Relaxed structures: SrCu2O3

In SrCu2O3, a fraction x of the Sr atoms was replaced by Ca. Every composition used one cell of 12 atoms with 2 of these sites, and the atoms and the lattice relaxed.

SrCu2O3 (Pmmn), relaxed in PBEsol (VASP):
{"group": "Pmmn", "origin": 2, "cell": {"a": 3.922, "b": 11.435, "c": 3.5}, "sites": [["Cu", "4e", 0.25, 0.585, 0.5017], ["O", "2b", 0.25, 0.75, 0.5037], ["O", "4e", 0.25, 0.0798, 0.4988], ["Sr", "2a", 0.25, 0.25, 0.9979]]}

CaCu2O3 (Pmmn), unstable to distortion according to a learned potential, relaxed in PBEsol (VASP):
{"group": "Pmmn", "origin": 2, "cell": {"a": 3.877, "b": 11.303, "c": 3.222}, "sites": [["Ca", "2a", 0.25, 0.25, 0.9966], ["Cu", "4e", 0.25, 0.5838, 0.5027], ["O", "2b", 0.25, 0.75, 0.5097], ["O", "4e", 0.25, 0.0845, 0.4988]]}
